Computed properties of GdYPt2Sn2 (R3m)

GdYPt2Sn2 was built from GdYPt2Bi2 (R3m; itself made from YPtBi by substitution) by replacing Bi by Sn.

PBEsol: plane-wave DFT (VASP), gave the structure
PET-OMat-S: machine-learned potential, relaxed for itself
LAK: meta-GGA DFT (VASP), at the PBEsol geometry

Computing times, on virtual CPUs of a shared Intel Xeon server
Method | k-points | One run
PBEsol (VASP) | 9×9×9 | 11 min on 16 CPUs
LAK (VASP) | 9×9×9 | 52 min on 8 CPUs
HSE06 (VASP) | 5×5×5 | 70 min on 16 CPUs
PET-OMat-S | n/a | under 1 s on 1 CPU
One run is the wall time to compute the 6-atom cell from scratch, at fixed geometry with those k-points, plus any analysis of its bands, orbitals and charges, which differs between methods.

PBEsol: Without U the 4f levels lie too near the Fermi level. LAK: Without U the 4f levels lie too near the Fermi level. The density of states is a broadened average over interpolated bands, and can be 20% or more from the value at the Fermi level itself. The spins were started parallel, and another order may lie lower.

Property | Method and value
Formation energy (eV/atom) | PBEsol gives −1.027, PET-OMat-S gives −1.008
Spin moment per atom (μB) | PBEsol gives 1.26, LAK gives 1.37
Volume per atom (Å³) | PBEsol gives 23.78, PET-OMat-S gives 24.86
Bulk modulus (GPa) | PET-OMat-S gives 87
Density of states at E_F (states/eV per atom) | PBEsol gives 1.14

It has no band gap in PBEsol.

At 0 K, PET-OMat-S finds no imaginary vibration in a supercell of 48 atoms.

The crystal is trigonal (R3m). Its primitive cell in fractional coordinates:
a, b, c = 4.658, 4.658, 8.056 Å; α, β, γ = 106.8°, 106.8°, 60°
Y 0.2496 0.2496 0.7488
Gd 0.7503 0.7503 0.2508
Pt 0.3747 0.3747 0.1241
Pt 0.8754 0.8754 0.6261
Sn 0.9991 0.9991 0.9974
Sn 0.5009 0.5009 0.5028